Crystal record: Ta3Al2 (P4/mbm)

The starting structure is a calculated one from the Open Quantum Materials Database.

The geometry is from r2SCAN (our DFT code, 500 eV cutoff) under symmetry constraints. Values from PBEsol (our DFT code) follow a separate relaxation.

Computing times, on virtual CPUs of a shared AMD EPYC server
Method | k-points | One run
r2SCAN (our DFT code) | 5×5×9 | 50 s on 1 CPU
r2SCAN (VASP) | 5×5×9 | not given
PBEsol (our DFT code) | 5×5×9 | 15 s on 1 CPU
MS0 (VASP) | 5×5×9 | not given
r2SCAN+rVV10 (our DFT code) | 5×5×9 | 41 s on 1 CPU
HISS+SOC (our DFT code) | 5×5×9 | 2.9 min on 16 CPUs
HSE06 (our DFT code) | 5×5×9 | 48 s on 6 CPUs
One run is the wall time to compute the 10-atom cell from scratch, at fixed geometry with those k-points, plus any analysis of its bands, orbitals and charges, which differs between methods.

The resistivity is only the part that phonons cause in a perfect, ordered crystal, by the Boltzmann equation with harmonic phonons and no thermal expansion. In tests, half of 74 compounds measured 1.1 to 2 times r2SCAN's value, or 1.2 to 2.1 times PBEsol's, in part from their defects. A quarter measured more, carbides often several times as much, and a few about a third less than was computed. Spin-orbit coupling is left out, and can matter with Ta: in tests with Ta, W, Re, Ir and Pt, leaving it out put the resistivity 4 to 36% low. The mean over directions is the inverse of the mean conductivity, and is near a polycrystal's value.

The crystal is tetragonal (P4/mbm). Its primitive cell in POSCAR format:
Ta3Al2
1.0
6.9406 0 0
0 6.9406 0
0 0 3.4779
Al Ta
4 6
Direct
0.3744 0.8744 0
0.6256 0.1256 0
0.1256 0.3744 0
0.8744 0.6256 0
0 0 0
0.5 0.5 0
0.1744 0.6744 0.5
0.8256 0.3256 0.5
0.3256 0.1744 0.5
0.6744 0.8256 0.5

Formation energy (eV/atom): r2SCAN gives −0.279, PBEsol gives −0.202
Volume per atom (Å³): r2SCAN gives 16.75, PBEsol gives 16.55
Resistivity from phonons at 300 K (mean over directions), in μΩ cm: PBEsol gives 17.4
Bulk modulus (GPa): PBEsol gives 185

It has no band gap in r2SCAN, and the states at the Fermi level are mainly Ta d. It has none in HISS+SOC or HSE06 either.

At 0 K, PBEsol finds no imaginary vibration in a supercell of 160 atoms.